Computed properties of As2PS6 (P-31m)

This crystal was modelled from AsS2 (P21) by relaxing it anew from the octahedral (1T) structure, then replacing 33.3% of the As by P in an ordered pattern.

How was it computed?
r2SCAN+D3(BJ): meta-GGA DFT (VASP), gave the structure
HSE06+D3(BJ): hybrid DFT (VASP), at the r2SCAN+D3(BJ) geometry
rev-vdW-DF2: plane-wave DFT (VASP), relaxed for itself

Computing times, on virtual CPUs of a shared AMD EPYC server
Method | k-points | One run
r2SCAN+D3(BJ) (VASP) | 5×6×6 | not given
r2SCAN+D3(BJ) (GPAW) | 5×6×6 | 68 s on 4 CPUs
rev-vdW-DF2 (VASP) | 5×6×6 | not given
r2SCAN+rVV10 (VASP) | 5×6×6 | not given
HSE06+D3(BJ) (VASP) | 6×6×6 | not given
RPA@r2SCAN (VASP) | n/a | not given
One run is the wall time to compute the 9-atom cell from scratch, at fixed geometry with those k-points, plus any analysis of its bands, orbitals and charges, which differs between methods. HSE06+D3(BJ) (VASP) takes its exact exchange from every second k-point along each axis. The RPA's time for a cell covers about twenty starts of its program, on the primitive cell and several k-meshes, which count as one run.

The formation energy's elemental references include orthorhombic P and the S8 molecule. HSE06+D3(BJ) tends to make a metal's bands too wide and its moments too large, so a GGA is often nearer to measurement. The density of states is a broadened average over interpolated bands, and can be 20% or more from the value at the Fermi level itself.

What does the calculation predict?
Property | r2SCAN+D3(BJ) | HSE06+D3(BJ) | rev-vdW-DF2
Formation energy (eV/atom) | −0.090 | n/a | −0.135
Volume per atom (Å³) | 20.11 | n/a | 20.33
Bulk modulus (GPa) | 34 | n/a | 31
Density of states within 0.4 eV of E_F (states/eV per atom) | 0.27 | 0.21 | 0.31

It has no band gap in r2SCAN+D3(BJ), and the states at the Fermi level are mainly S p and As s. It has none in HSE06+D3(BJ) either. PBEsol+D3(BJ) in the program GPAW disagrees on the volume per atom, giving 18.33 Å³.

What is known of its stability?
At 0 K, rev-vdW-DF2 finds no imaginary vibration at the zone centre. The RPA's numerical error is about 5 meV per atom in a crystal with a clear gap and 15 in one without, or at times three times that, so it doesn't resolve smaller differences. In RPA@r2SCAN (VASP), at the r2SCAN+D3(BJ) geometry, this crystal's formation energy from the elements is −0.073 eV/atom.

Where are the atoms?
The crystal is trigonal (P-31m). Its primitive cell in extended XYZ format, in Å:
9
Lattice="0 0 5.9719 0 5.9162 0 -5.1236 -2.9581 0" pbc="T T T"
P 0 0 0
As -3.416 0 0
As -1.708 2.958 0
S 0 1.768 1.382
S -3.593 2.074 1.382
S -1.531 -0.884 1.382
S -3.593 -2.074 4.59
S -1.531 0.884 4.59
S 0 4.149 4.59